Relaxed structures: MgZn2S2Se

In MgZn2S2Se, a fraction x of the Mg atoms was replaced by Cd. Every composition used one cell of 12 atoms with 2 of these sites, and the atoms and the lattice relaxed.

MgZn2S2Se (F222), relaxed in PBE (VASP):
{"group": "F222", "cell": {"a": 5.626, "b": 5.628, "c": 16.865}, "sites": [["Mg", "4a", 0, 0, 0], ["S", "8h", 0.25, 0.25, 0.5854], ["Se", "4c", 0.25, 0.25, 0.25], ["Zn", "8g", 0, 0, 0.3366]]}

CdZn2S2Se (F222), relaxed in PBE (VASP):
{"group": "F222", "cell": {"a": 5.68, "b": 5.684, "c": 17.239}, "sites": [["Cd", "4a", 0, 0, 0], ["S", "8h", 0.25, 0.25, 0.5916], ["Se", "4c", 0.25, 0.25, 0.25], ["Zn", "8g", 0, 0, 0.3338]]}
